Ca2CrWO8 (I-4m2)

Ca2CrWO8 was modelled from CaCrO4 (I41/amd) by replacing 50% of the Cr by W in an ordered pattern.

How was it computed?
PBE: plane-wave DFT (VASP), gave the structure
HSE03: hybrid DFT (our DFT code), at the PBE geometry
PBEsol+U: plane-wave DFT (our DFT code; an effective U of 3 eV on Cr d (orthogonalised atomic orbitals)), relaxed for itself
SevenNet-0: machine-learned potential, relaxed for itself

The properties listed below are for a state with no moment on Cr. Spin-orbit coupling is left out of the properties listed below, though the crystal holds W.

Where are the atoms?
Tetragonal, I-4m2 (No. 119), with a = 7.403 Å, c = 6.526 Å
O 8i (0.321, 0, 0.097), 8i (0, 0.189, 0.327)
Ca 2c (0, 1/2, 1/4), 2a (0, 0, 0)
W 2b (0, 0, 1/2)
Cr 2d (1/2, 0, 1/4)

Ca has 8 O at 2.36 to 2.62 Å; Cr has 4 O at 1.66 Å; W has 4 O at 1.80 Å.

What is known of its stability?
At 0 K, PBE finds no imaginary vibration at the zone centre.

What does the calculation predict?
Property | Method and value
Band gap (eV) | PBE gives 2.75, HSE03 gives 3.88, PBEsol+U gives 2.82
Formation energy (eV/atom) | PBE gives −2.520
Volume per atom (Å³) | PBE gives 14.90, PBEsol+U gives 14.20, SevenNet-0 gives 15.10
Mean static permittivity | PBE gives 9.3
Bulk modulus (GPa) | PBE gives 70, PBEsol+U gives 78, SevenNet-0 gives 61
Harmonic-mean electron mass (m_e) | PBE gives 2.326, PBEsol+U gives 2.081
Harmonic-mean hole mass (m_e) | PBE gives 7.00
Mean electronic permittivity | PBE gives 3.35

In PBE the gap is direct; the valence edge is mainly O p; the conduction edge is mainly Cr d and O p.

Computing times, on virtual CPUs of a shared Intel Xeon (Granite Rapids) server
Method | k-points | One run
PBE (VASP) | 5×5×5 | not given
PBEsol+U (our DFT code) | 5×5×5 | 27 s on 1 CPU
r2SCAN (our DFT code) | 5×5×5 | 32 s on 1 CPU
HSE03 (our DFT code) | 3×3×3 | 87 s on 1 CPU
One run is the wall time to compute the 12-atom cell from scratch, at fixed geometry with those k-points, plus any analysis of its bands, orbitals and charges, which differs between methods.